Relaxed structures: ZrTiGe2O8

In ZrTiGe2O8, one Ge atom in 6 was replaced by Al or Bi. All runs used one cell of 36 atoms, in which the atoms and the lattice relaxed.

ZrTiGe2O8 (Immm), relaxed in PBE (VASP):
{"group": "Immm", "cell": {"a": 6.005, "b": 6.533, "c": 6.653}, "sites": [["Ge", "4e", 0.2482, 0.5, 0.5], ["O", "4i", 0, 0, 0.1869], ["O", "4j", 0, 0.5, 0.3149], ["O", "8n", 0.2349, 0.2033, 0.5], ["Ti", "2c", 0, 0, 0.5], ["Zr", "2d", 0, 0.5, 0]]}

Al substituting for Ge in ZrTiGe2O8 (Immm), 1 in 6, relaxed in PBE (VASP):
36
Lattice="0 -6.5291 0 0 0 6.6342 -9.0193 3.2646 -3.3171" pbc="T T T"
O -6.028 -3.265 -2.081
O -6.013 0 -1.24
O -4.417 -4.599 0
O -1.585 -4.599 0
Zr -6.012 -3.265 0
Ti -2.987 -3.265 0
O -7.612 -1.931 0
O -4.417 -1.93 0
O -1.585 -1.93 0
Ge -7.54 0 0
Ge -4.497 0 0
Ge -1.503 0 0
O -7.612 1.931 0
O -6.013 0 1.24
O -3.004 0 1.226
O -0.005 0 1.245
O -6.028 -3.265 2.081
O -2.989 -3.265 2.064
O -0.003 -3.265 2.091
O -1.416 -5.203 3.317
Ge -7.465 -3.265 3.317
Al -4.532 -3.265 3.317
Ge -1.524 -3.265 3.317
O -7.434 -1.333 3.317
O -4.61 -1.326 3.317
O -1.416 -1.326 3.317
Zr -8.997 0 3.317
Ti -5.977 0 3.317
Zr -3.03 0 3.317
Ti -0.01 0 3.317
O -7.434 1.333 3.317
O -4.61 1.326 3.317
O -0.003 -3.265 4.543
O -2.989 -3.265 4.57
O -3.004 0 5.408
O -0.005 0 5.39

Bi substituting for Ge in ZrTiGe2O8 (Immm), 1 in 6, spin-polarized, relaxed in PBE (VASP):
36
Lattice="0 -6.638 0 0 0 6.6901 -9.1784 3.319 -3.3451" pbc="T T T"
O -6.41 -3.319 -2.044
O -9.094 0 -1.236
O -6.113 0 -1.24
O -1.596 -4.678 0
O -4.499 -4.64 0
Ti -9.141 -3.319 0
Zr -6.133 -3.319 0
Ti -3.002 -3.319 0
Zr -0.015 -3.319 0
O -7.764 -1.978 0
O -4.499 -1.998 0
O -1.596 -1.96 0
Ge -7.615 0 0
Ge -4.579 0 0
Ge -1.583 0 0
O -7.764 1.978 0
O -9.094 0 1.236
O -6.113 0 1.24
O -3.081 0 1.232
O -0.075 0 1.245
O -6.41 -3.319 2.044
O -2.787 -3.319 2.011
O -1.416 -5.293 3.345
Ge -7.788 -3.319 3.345
Bi -4.595 -3.319 3.345
Ge -1.374 -3.319 3.345
O -7.59 -1.329 3.345
O -1.416 -1.345 3.345
O -4.683 -1.196 3.345
Ti -6.194 0 3.345
Zr -2.978 0 3.345
O -4.683 1.196 3.345
O -7.59 1.329 3.345
O -2.787 -3.319 4.679
O -0.075 0 5.445
O -3.081 0 5.458
